Relaxed structures: ZrTi2Ru

In ZrTi2Ru, every Zr atom was replaced by Nb, Hf or Ta. Each began in the structure of ZrTi2Ru, and the atoms and the lattice relaxed within its symmetry.

ZrTi2Ru (P4/mmm), relaxed in PBEsol (our DFT code):
{"group": "P4/mmm", "cell": {"a": 3.077, "c": 6.996}, "sites": [["Ru", "1b", 0, 0, 0.5], ["Ti", "2h", 0.5, 0.5, 0.2873], ["Zr", "1a", 0, 0, 0]]}

ZrTi2Ru (P4/mmm), relaxed in r2SCAN+rVV10 (VASP):
{"group": "P4/mmm", "cell": {"a": 3.098, "c": 7.076}, "sites": [["Ru", "1b", 0, 0, 0.5], ["Ti", "2h", 0.5, 0.5, 0.2889], ["Zr", "1a", 0, 0, 0]]}

ZrTi2Ru (P4/mmm), relaxed in TM (VASP):
{"group": "P4/mmm", "cell": {"a": 3.1, "c": 7.063}, "sites": [["Ru", "1b", 0, 0, 0.5], ["Ti", "2h", 0.5, 0.5, 0.288], ["Zr", "1a", 0, 0, 0]]}

ZrTi2Ru (P4/mmm), relaxed in rev-vdW-DF2 (CP2K):
{"group": "P4/mmm", "cell": {"a": 3.098, "c": 7.047}, "sites": [["Ru", "1b", 0, 0, 0.5], ["Ti", "2h", 0.5, 0.5, 0.2875], ["Zr", "1a", 0, 0, 0]]}

NbTi2Ru (P4/mmm), relaxed in PBEsol (our DFT code):
{"group": "P4/mmm", "cell": {"a": 3.063, "c": 6.601}, "sites": [["Nb", "1a", 0, 0, 0], ["Ru", "1b", 0, 0, 0.5], ["Ti", "2h", 0.5, 0.5, 0.2719]]}

NbTi2Ru (P4/mmm), relaxed in r2SCAN+rVV10 (VASP):
{"group": "P4/mmm", "cell": {"a": 3.073, "c": 6.752}, "sites": [["Nb", "1a", 0, 0, 0], ["Ru", "1b", 0, 0, 0.5], ["Ti", "2h", 0.5, 0.5, 0.2762]]}

NbTi2Ru (P4/mmm), relaxed in TM (VASP):
{"group": "P4/mmm", "cell": {"a": 3.074, "c": 6.702}, "sites": [["Nb", "1a", 0, 0, 0], ["Ru", "1b", 0, 0, 0.5], ["Ti", "2h", 0.5, 0.5, 0.2739]]}

NbTi2Ru (P4/mmm), relaxed in rev-vdW-DF2 (CP2K):
{"group": "P4/mmm", "cell": {"a": 3.083, "c": 6.643}, "sites": [["Nb", "1a", 0, 0, 0], ["Ru", "1b", 0, 0, 0.5], ["Ti", "2h", 0.5, 0.5, 0.2719]]}

HfTi2Ru (P4/mmm), relaxed in PBEsol (our DFT code):
{"group": "P4/mmm", "cell": {"a": 3.072, "c": 6.96}, "sites": [["Hf", "1a", 0, 0, 0], ["Ru", "1b", 0, 0, 0.5], ["Ti", "2h", 0.5, 0.5, 0.2857]]}

HfTi2Ru (P4/mmm), relaxed in r2SCAN+rVV10 (VASP):
{"group": "P4/mmm", "cell": {"a": 3.093, "c": 7.023}, "sites": [["Hf", "1a", 0, 0, 0], ["Ru", "1b", 0, 0, 0.5], ["Ti", "2h", 0.5, 0.5, 0.2866]]}

HfTi2Ru (P4/mmm), relaxed in TM (VASP):
{"group": "P4/mmm", "cell": {"a": 3.092, "c": 7.003}, "sites": [["Hf", "1a", 0, 0, 0], ["Ru", "1b", 0, 0, 0.5], ["Ti", "2h", 0.5, 0.5, 0.2855]]}

HfTi2Ru (P4/mmm), relaxed in rev-vdW-DF2 (CP2K):
{"group": "P4/mmm", "cell": {"a": 3.095, "c": 7.016}, "sites": [["Hf", "1a", 0, 0, 0], ["Ru", "1b", 0, 0, 0.5], ["Ti", "2h", 0.5, 0.5, 0.2867]]}

TaTi2Ru (P4/mmm), relaxed in PBEsol (our DFT code):
{"group": "P4/mmm", "cell": {"a": 3.053, "c": 6.665}, "sites": [["Ru", "1b", 0, 0, 0.5], ["Ta", "1a", 0, 0, 0], ["Ti", "2h", 0.5, 0.5, 0.2738]]}

TaTi2Ru (P4/mmm), relaxed in r2SCAN+rVV10 (VASP):
{"group": "P4/mmm", "cell": {"a": 3.065, "c": 6.758}, "sites": [["Ru", "1b", 0, 0, 0.5], ["Ta", "1a", 0, 0, 0], ["Ti", "2h", 0.5, 0.5, 0.2759]]}

TaTi2Ru (P4/mmm), relaxed in TM (VASP):
{"group": "P4/mmm", "cell": {"a": 3.067, "c": 6.73}, "sites": [["Ru", "1b", 0, 0, 0.5], ["Ta", "1a", 0, 0, 0], ["Ti", "2h", 0.5, 0.5, 0.2744]]}

TaTi2Ru (P4/mmm), relaxed in rev-vdW-DF2 (CP2K):
{"group": "P4/mmm", "cell": {"a": 3.073, "c": 6.714}, "sites": [["Ru", "1b", 0, 0, 0.5], ["Ta", "1a", 0, 0, 0], ["Ti", "2h", 0.5, 0.5, 0.2738]]}

TaTi2Ru (P4/mmm), held on the lattice of ZrTi2Ru, relaxed in r2SCAN (our DFT code):
{"group": "P4/mmm", "cell": {"a": 3.103, "c": 7.104}, "sites": [["Ru", "1b", 0, 0, 0.5], ["Ta", "1a", 0, 0, 0], ["Ti", "2h", 0.5, 0.5, 0.2806]]}

TaTi2Ru (P4/mmm), held on the lattice of ZrTi2Ru, relaxed in PBEsol (our DFT code):
{"group": "P4/mmm", "cell": {"a": 3.077, "c": 6.996}, "sites": [["Ru", "1b", 0, 0, 0.5], ["Ta", "1a", 0, 0, 0], ["Ti", "2h", 0.5, 0.5, 0.2784]]}

TaTi2Ru (P4/mmm), held on the lattice of ZrTi2Ru, relaxed in r2SCAN+rVV10 (VASP):
{"group": "P4/mmm", "cell": {"a": 3.098, "c": 7.077}, "sites": [["Ru", "1b", 0, 0, 0.5], ["Ta", "1a", 0, 0, 0], ["Ti", "2h", 0.5, 0.5, 0.2801]]}

TaTi2Ru (P4/mmm), held on the lattice of ZrTi2Ru, relaxed in TM (VASP):
{"group": "P4/mmm", "cell": {"a": 3.1, "c": 7.064}, "sites": [["Ru", "1b", 0, 0, 0.5], ["Ta", "1a", 0, 0, 0], ["Ti", "2h", 0.5, 0.5, 0.2788]]}

TaTi2Ru (P4/mmm), held on the lattice of ZrTi2Ru, relaxed in rev-vdW-DF2 (CP2K):
{"group": "P4/mmm", "cell": {"a": 3.098, "c": 7.047}, "sites": [["Ru", "1b", 0, 0, 0.5], ["Ta", "1a", 0, 0, 0], ["Ti", "2h", 0.5, 0.5, 0.2785]]}
